Computed properties of Hf2Sn2S3Se5 (P3m1)

This crystal was modelled from Ti2Sn2S3Se5 (P3m1; itself made from SnSe2 by substitution) by replacing Ti by Hf.

VASP relaxed the cell in rev-vdW-DF2, with PBE PAW potentials (S, Se, Sn_d, Hf_pv), a 500 eV cutoff, Gaussian smearing of 0.1 eV. That geometry also served for the hybrid HSE06+D3(BJ) (VASP), r2SCAN+D3(BJ) (GPAW) and HLE17 (VASP).

Computing times, on virtual CPUs of a shared Intel Xeon server
Method | k-points | One run
rev-vdW-DF2 (VASP) | 10×10×1 | not given
r2SCAN+D3(BJ) (GPAW) | 10×10×1 | 17 min on 6 CPUs
HLE17 (VASP) | 10×10×1 | not given
HSE06+D3(BJ) (VASP) | 10×10×1 | not given
One run is the wall time to compute the 12-atom cell from scratch, at fixed geometry with those k-points, plus any analysis of its bands, orbitals and charges, which differs between methods. HSE06+D3(BJ) (VASP) takes its exact exchange from every second k-point along each axis.

The formation energy's elemental references include the S8 molecule. HLE17 is the meta-GGA TPSS with its exchange raised by a quarter and its correlation halved, for band gaps.

The crystal is trigonal (P3m1). Its primitive cell in extended XYZ format, in Å:
12
Lattice="3.7375 0 0 -1.8687 3.2368 0 0 0 24.2193" pbc="T T T"
S 0 2.158 1.44
S 1.869 1.079 10.666
S 0 2.158 13.603
Hf 0 0 0.071
Hf 0 0 18.103
Se 1.869 1.079 4.461
Se 0 2.158 7.737
Se 1.869 1.079 16.522
Se 1.869 1.079 22.685
Se 0 2.158 19.683
Sn 0 0 6.099
Sn 0 0 12.135

Property | Method and value
Band gap (eV) | rev-vdW-DF2 gives 0.26, HSE06+D3(BJ) gives 1.00, r2SCAN+D3(BJ) gives 0.61, HLE17 gives 0.65
Formation energy (eV/atom) | rev-vdW-DF2 gives −0.927
Volume per atom (Å³) | rev-vdW-DF2 gives 24.42
Harmonic-mean electron mass (m_e) | r2SCAN+D3(BJ) gives 0.487, HLE17 gives 0.612
Harmonic-mean hole mass (m_e) | r2SCAN+D3(BJ) gives 0.30, HLE17 gives 0.35